TiSiO4 (P4122)

This crystal was built from GeSiO4 (I-4; itself made from SiO2 by substitution) by replacing Ge by Sn, then replacing Sn by Ti, then rearranging the Si and Ti atoms into a pattern of space group P4122.

We optimised the atoms and lattice with plane-wave PBE in Quantum ESPRESSO, keeping the symmetry. We then ran the hybrid HSE06+D3(BJ) (our DFT code) on the result. For comparison we relaxed it with the machine-learned potential SevenNet-0 and r2SCAN (our DFT code).

Computing times, on virtual CPUs of a shared Intel Xeon (Granite Rapids) server
Method | k-points | One run
PBE (Quantum ESPRESSO) | 3×3×3 | not given
r2SCAN (our DFT code) | 3×3×3 | 73 s on 1 CPU
HSE06+D3(BJ) (our DFT code) | 2×2×2 | 12 min on 2 CPUs
SevenNet-0 | n/a | under 1 s on 1 CPU
One run is the wall time to compute the 24-atom cell from scratch, at fixed geometry with those k-points, plus any analysis of its bands, orbitals and charges, which differs between methods.

Tetragonal, P4122 (No. 91), with a = 7.951 Å, c = 7.887 Å
O 4c (0.113, 0.113, 0.875), 8d (0.116, 0.354, 0.117), 4c (0.370, 0.370, 0.375)
Si 4a (0, 0.231, 0)
Ti 4b (1/2, 0.767, 0)

Ti has 4 O at 1.80 to 1.82 Å; Si has 4 O at 1.63 Å.

Band gap (eV): PBE gives 3.59, HSE06+D3(BJ) gives 5.23, r2SCAN gives 4.11
Formation energy (eV/atom): PBE gives −2.898, SevenNet-0 gives −2.936, r2SCAN gives −3.078
Volume per atom (Å³): PBE gives 20.78, SevenNet-0 gives 20.83, r2SCAN gives 20.31

In PBE the gap is nearly direct in this ordered cell; the valence edge is mainly O p; the conduction edge is mainly Ti d.

At 0 K, PBE in our DFT code finds it unstable, with imaginary vibration at the zone centre (down to 52i cm⁻¹). In PBE another ordering, of space group F-43m, lies 16 meV/atom lower.